Zr2Br5Cl (Amm2)

The starting structure is a calculated one from the Open Quantum Materials Database.

r2SCAN+D3(BJ): meta-GGA DFT, gave the structure
HSE06+D3(BJ): hybrid DFT, relaxed for itself
rVV10: plane-wave DFT, relaxed for itself

Computing times, on virtual CPUs of a shared AMD EPYC server
Method | k-points | One run
r2SCAN+D3(BJ) | 6×7×7 | 1.7 min on 1 CPU
rVV10 | 6×7×7 | 65 s on 1 CPU
r2SCAN | 6×7×7 | 63 s on 1 CPU
HISS | 4×4×4 | 81 s on 2 CPUs
HSE06+D3(BJ) | 3×3×3 | 63 s on 1 CPU
One run is the wall time to compute the 8-atom cell from scratch, at fixed geometry with those k-points, plus any analysis of its bands, orbitals and charges, which differs between methods. Semilocal runs correct the energies, forces and stresses of HSE06+D3(BJ) for a coarse k-mesh, and a single run's time leaves them out.

The formation energy's elemental references include the Br2 molecule. HSE06+D3(BJ): In tests on layered crystals, this functional made a layer's own lattice about 1% too small, and put the layers about 3% too close. The HSE06+D3(BJ) k-mesh is coarse, which can put its gap about 0.05 eV off. The density of states is a broadened average over interpolated bands, and can be 20% or more from the value at the Fermi level itself.

{"space_group": "Amm2 (No. 38)", "abc_angstrom": [6.236, 11.737, 6.662], "angles": [90, 90, 90], "sites": [["Cl", "2b", 0.5, 0, 0.6897], ["Br", "2a", 0, 0, 0.3229], ["Br", "4d", 0, 0.3415, 0.3319], ["Br", "4e", 0.5, 0.1651, 0.1643], ["Zr", "4c", 0.2636, 0, 0.9991]]}

Property | Method and value
Band gap (eV) | r2SCAN+D3(BJ) gives 0.40, HSE06+D3(BJ) gives 0.95, rVV10 gives 0.00
Formation energy (eV/atom) | r2SCAN+D3(BJ) gives −1.855, HSE06+D3(BJ) gives −1.795, rVV10 gives −1.711
Volume per atom (Å³) | r2SCAN+D3(BJ) gives 30.47, HSE06+D3(BJ) gives 28.91, rVV10 gives 30.07
Bulk modulus (GPa) | r2SCAN+D3(BJ) gives 14, rVV10 gives 14
Density of states at E_F (states/eV per atom) | rVV10 gives 0.46
Shear modulus (GPa) | r2SCAN+D3(BJ) gives 9, rVV10 gives 9

In r2SCAN+D3(BJ) the valence edge is mainly Zr d; the conduction edge is mainly Zr d. The hybrid HISS in a DFT program disagrees on the band gap, giving 1.29 eV.

At 0 K, rVV10 finds no imaginary vibration at the zone centre.